Relaxed structures: InGa2AlN2As2

Hydrostatic pressure was applied to InGa2AlN2As2. The atoms and the lattice relaxed at each pressure.

InGa2AlN2As2 (Pm), relaxed in LDA (CP2K):
{"group": "Pm", "cell": {"a": 6.38, "b": 3.497, "c": 6.395, "beta": 108.5}, "sites": [["Al", "1b", 0.5295, 0.5, 0.4575], ["As", "1b", 0.143, 0.5, 0.3712], ["As", "1b", 0.6278, 0.5, 0.8576], ["Ga", "1a", 0.4721, 0, 0.0215], ["Ga", "1b", 0.0248, 0.5, 0.9862], ["In", "1a", 0.9659, 0, 0.5431], ["N", "1a", 0.1396, 0, 0.9031], ["N", "1a", 0.5973, 0, 0.3598]]}

InGa2AlN2As2 (Pm), at 2 GPa, relaxed in r2SCAN (our DFT code):
{"group": "Pm", "cell": {"a": 6.35, "b": 3.542, "c": 6.36, "beta": 108.16}, "sites": [["Al", "1b", 0.5274, 0.5, 0.4573], ["As", "1b", 0.1401, 0.5, 0.3712], ["As", "1b", 0.6284, 0.5, 0.8594], ["Ga", "1a", 0.4741, 0, 0.0205], ["Ga", "1b", 0.0268, 0.5, 0.9856], ["In", "1a", 0.966, 0, 0.5423], ["N", "1a", 0.1404, 0, 0.9031], ["N", "1a", 0.5968, 0, 0.3608]]}

InGa2AlN2As2 (Pm), at 2 GPa, relaxed in PBEsol (our DFT code):
{"group": "Pm", "cell": {"a": 6.375, "b": 3.495, "c": 6.392, "beta": 108.34}, "sites": [["Al", "1b", 0.5295, 0.5, 0.4557], ["As", "1b", 0.1419, 0.5, 0.3723], ["As", "1b", 0.629, 0.5, 0.8568], ["Ga", "1a", 0.4715, 0, 0.0215], ["Ga", "1b", 0.0264, 0.5, 0.9869], ["In", "1a", 0.9642, 0, 0.5451], ["N", "1a", 0.1403, 0, 0.9038], ["N", "1a", 0.5971, 0, 0.3577]]}

InGa2AlN2As2 (Pm), at 2 GPa, relaxed in r2SCAN+SOC (our DFT code):
{"group": "Pm", "cell": {"a": 6.346, "b": 3.547, "c": 6.356, "beta": 108.14}, "sites": [["Al", "1b", 0.5274, 0.5, 0.4574], ["As", "1b", 0.14, 0.5, 0.3713], ["As", "1b", 0.6283, 0.5, 0.8596], ["Ga", "1a", 0.4742, 0, 0.0203], ["Ga", "1b", 0.0268, 0.5, 0.9855], ["In", "1a", 0.9663, 0, 0.5419], ["N", "1a", 0.1402, 0, 0.903], ["N", "1a", 0.5968, 0, 0.3611]]}

InGa2AlN2As2 (Pm), at 2 GPa, relaxed in HSE06 (our DFT code):
{"group": "Pm", "cell": {"a": 6.34, "b": 3.554, "c": 6.348, "beta": 108.16}, "sites": [["Al", "1b", 0.528, 0.5, 0.4578], ["As", "1b", 0.1401, 0.5, 0.3717], ["As", "1b", 0.6278, 0.5, 0.8602], ["Ga", "1a", 0.473, 0, 0.0211], ["Ga", "1b", 0.0271, 0.5, 0.9848], ["In", "1a", 0.9669, 0, 0.5407], ["N", "1a", 0.1388, 0, 0.9015], ["N", "1a", 0.5983, 0, 0.3622]]}

InGa2AlN2As2 (Pm), at 2 GPa, relaxed in HISS (our DFT code):
{"group": "Pm", "cell": {"a": 6.28, "b": 3.559, "c": 6.288, "beta": 108.08}, "sites": [["Al", "1b", 0.5269, 0.5, 0.4582], ["As", "1b", 0.1387, 0.5, 0.3717], ["As", "1b", 0.6275, 0.5, 0.8618], ["Ga", "1a", 0.4734, 0, 0.021], ["Ga", "1b", 0.0274, 0.5, 0.985], ["In", "1a", 0.9688, 0, 0.5385], ["N", "1a", 0.1382, 0, 0.9007], ["N", "1a", 0.599, 0, 0.3631]]}

InGa2AlN2As2 (Pm), at 2 GPa, relaxed in LDA (CP2K):
{"group": "Pm", "cell": {"a": 6.34, "b": 3.475, "c": 6.354, "beta": 108.37}, "sites": [["Al", "1b", 0.5295, 0.5, 0.4563], ["As", "1b", 0.1431, 0.5, 0.3725], ["As", "1b", 0.6284, 0.5, 0.8564], ["Ga", "1a", 0.4722, 0, 0.0207], ["Ga", "1b", 0.0253, 0.5, 0.9873], ["In", "1a", 0.9645, 0, 0.5445], ["N", "1a", 0.1401, 0, 0.9039], ["N", "1a", 0.597, 0, 0.3584]]}

InGa2AlN2As2 (Pm), at 4 GPa, relaxed in r2SCAN (our DFT code):
{"group": "Pm", "cell": {"a": 6.311, "b": 3.521, "c": 6.322, "beta": 107.99}, "sites": [["Al", "1b", 0.5271, 0.5, 0.4558], ["As", "1b", 0.1397, 0.5, 0.3726], ["As", "1b", 0.6293, 0.5, 0.8579], ["Ga", "1a", 0.4746, 0, 0.0197], ["Ga", "1b", 0.0276, 0.5, 0.9868], ["In", "1a", 0.9643, 0, 0.544], ["N", "1a", 0.1413, 0, 0.9041], ["N", "1a", 0.5961, 0, 0.3591]]}

InGa2AlN2As2 (Pm), at 4 GPa, relaxed in PBEsol (our DFT code):
{"group": "Pm", "cell": {"a": 6.334, "b": 3.474, "c": 6.35, "beta": 108.18}, "sites": [["Al", "1b", 0.5292, 0.5, 0.4541], ["As", "1b", 0.1417, 0.5, 0.3741], ["As", "1b", 0.63, 0.5, 0.8553], ["Ga", "1a", 0.4719, 0, 0.0204], ["Ga", "1b", 0.0272, 0.5, 0.9885], ["In", "1a", 0.9623, 0, 0.5469], ["N", "1a", 0.1412, 0, 0.9049], ["N", "1a", 0.5966, 0, 0.3559]]}

InGa2AlN2As2 (Pm), at 4 GPa, relaxed in r2SCAN+SOC (our DFT code):
{"group": "Pm", "cell": {"a": 6.307, "b": 3.527, "c": 6.316, "beta": 107.98}, "sites": [["Al", "1b", 0.5272, 0.5, 0.4561], ["As", "1b", 0.1397, 0.5, 0.3726], ["As", "1b", 0.6291, 0.5, 0.8583], ["Ga", "1a", 0.4746, 0, 0.0196], ["Ga", "1b", 0.0275, 0.5, 0.9866], ["In", "1a", 0.9647, 0, 0.5434], ["N", "1a", 0.1411, 0, 0.9039], ["N", "1a", 0.5962, 0, 0.3595]]}

InGa2AlN2As2 (Pm), at 4 GPa, relaxed in HSE06 (our DFT code):
{"group": "Pm", "cell": {"a": 6.301, "b": 3.534, "c": 6.309, "beta": 107.99}, "sites": [["Al", "1b", 0.5277, 0.5, 0.4564], ["As", "1b", 0.1397, 0.5, 0.3731], ["As", "1b", 0.6287, 0.5, 0.8588], ["Ga", "1a", 0.4735, 0, 0.0203], ["Ga", "1b", 0.028, 0.5, 0.9859], ["In", "1a", 0.9652, 0, 0.5423], ["N", "1a", 0.1397, 0, 0.9025], ["N", "1a", 0.5975, 0, 0.3606]]}

InGa2AlN2As2 (Pm), at 4 GPa, relaxed in HISS (our DFT code):
{"group": "Pm", "cell": {"a": 6.243, "b": 3.541, "c": 6.251, "beta": 107.93}, "sites": [["Al", "1b", 0.5268, 0.5, 0.457], ["As", "1b", 0.1385, 0.5, 0.3728], ["As", "1b", 0.6282, 0.5, 0.8608], ["Ga", "1a", 0.4737, 0, 0.0205], ["Ga", "1b", 0.0281, 0.5, 0.9858], ["In", "1a", 0.9675, 0, 0.5397], ["N", "1a", 0.1388, 0, 0.9015], ["N", "1a", 0.5984, 0, 0.362]]}

InGa2AlN2As2 (Pm), at 4 GPa, relaxed in LDA (CP2K):
{"group": "Pm", "cell": {"a": 6.301, "b": 3.454, "c": 6.315, "beta": 108.22}, "sites": [["Al", "1b", 0.5294, 0.5, 0.4548], ["As", "1b", 0.143, 0.5, 0.3742], ["As", "1b", 0.6292, 0.5, 0.8548], ["Ga", "1a", 0.4725, 0, 0.0196], ["Ga", "1b", 0.0258, 0.5, 0.9888], ["In", "1a", 0.9629, 0, 0.5461], ["N", "1a", 0.1408, 0, 0.905], ["N", "1a", 0.5964, 0, 0.3566]]}

InGa2AlN2As2 (Pm), at 6 GPa, relaxed in r2SCAN (our DFT code):
{"group": "Pm", "cell": {"a": 6.276, "b": 3.502, "c": 6.285, "beta": 107.85}, "sites": [["Al", "1b", 0.5269, 0.5, 0.4546], ["As", "1b", 0.1396, 0.5, 0.3739], ["As", "1b", 0.6301, 0.5, 0.8568], ["Ga", "1a", 0.4748, 0, 0.019], ["Ga", "1b", 0.0283, 0.5, 0.9878], ["In", "1a", 0.9627, 0, 0.5452], ["N", "1a", 0.1419, 0, 0.9049], ["N", "1a", 0.5956, 0, 0.3578]]}

InGa2AlN2As2 (Pm), at 6 GPa, relaxed in PBEsol (our DFT code):
{"group": "Pm", "cell": {"a": 6.293, "b": 3.456, "c": 6.309, "beta": 107.96}, "sites": [["Al", "1b", 0.5286, 0.5, 0.4521], ["As", "1b", 0.1413, 0.5, 0.3764], ["As", "1b", 0.6313, 0.5, 0.8534], ["Ga", "1a", 0.4725, 0, 0.0188], ["Ga", "1b", 0.0283, 0.5, 0.9905], ["In", "1a", 0.9601, 0, 0.5489], ["N", "1a", 0.1421, 0, 0.9062], ["N", "1a", 0.5958, 0, 0.3536]]}

InGa2AlN2As2 (Pm), at 6 GPa, relaxed in r2SCAN+SOC (our DFT code):
{"group": "Pm", "cell": {"a": 6.27, "b": 3.508, "c": 6.279, "beta": 107.83}, "sites": [["Al", "1b", 0.5269, 0.5, 0.4546], ["As", "1b", 0.1394, 0.5, 0.374], ["As", "1b", 0.63, 0.5, 0.857], ["Ga", "1a", 0.475, 0, 0.0188], ["Ga", "1b", 0.0283, 0.5, 0.9878], ["In", "1a", 0.963, 0, 0.5449], ["N", "1a", 0.1418, 0, 0.9049], ["N", "1a", 0.5955, 0, 0.358]]}

InGa2AlN2As2 (Pm), at 6 GPa, relaxed in HSE06 (our DFT code):
{"group": "Pm", "cell": {"a": 6.266, "b": 3.515, "c": 6.273, "beta": 107.87}, "sites": [["Al", "1b", 0.5277, 0.5, 0.4552], ["As", "1b", 0.1398, 0.5, 0.3743], ["As", "1b", 0.6294, 0.5, 0.8577], ["Ga", "1a", 0.4736, 0, 0.0196], ["Ga", "1b", 0.0285, 0.5, 0.9869], ["In", "1a", 0.9638, 0, 0.5435], ["N", "1a", 0.1401, 0, 0.9033], ["N", "1a", 0.597, 0, 0.3594]]}

InGa2AlN2As2 (Pm), at 6 GPa, relaxed in HISS (our DFT code):
{"group": "Pm", "cell": {"a": 6.209, "b": 3.525, "c": 6.217, "beta": 107.79}, "sites": [["Al", "1b", 0.5267, 0.5, 0.4559], ["As", "1b", 0.1382, 0.5, 0.3739], ["As", "1b", 0.629, 0.5, 0.8598], ["Ga", "1a", 0.4741, 0, 0.0199], ["Ga", "1b", 0.0288, 0.5, 0.9865], ["In", "1a", 0.9661, 0, 0.5409], ["N", "1a", 0.1394, 0, 0.9023], ["N", "1a", 0.5978, 0, 0.3609]]}

InGa2AlN2As2 (Pm), at 6 GPa, relaxed in LDA (CP2K):
{"group": "Pm", "cell": {"a": 6.264, "b": 3.435, "c": 6.276, "beta": 108.0}, "sites": [["Al", "1b", 0.5289, 0.5, 0.4526], ["As", "1b", 0.1429, 0.5, 0.3769], ["As", "1b", 0.6307, 0.5, 0.8528], ["Ga", "1a", 0.4729, 0, 0.0178], ["Ga", "1b", 0.027, 0.5, 0.9912], ["In", "1a", 0.9605, 0, 0.5482], ["N", "1a", 0.1418, 0, 0.9064], ["N", "1a", 0.5954, 0, 0.354]]}
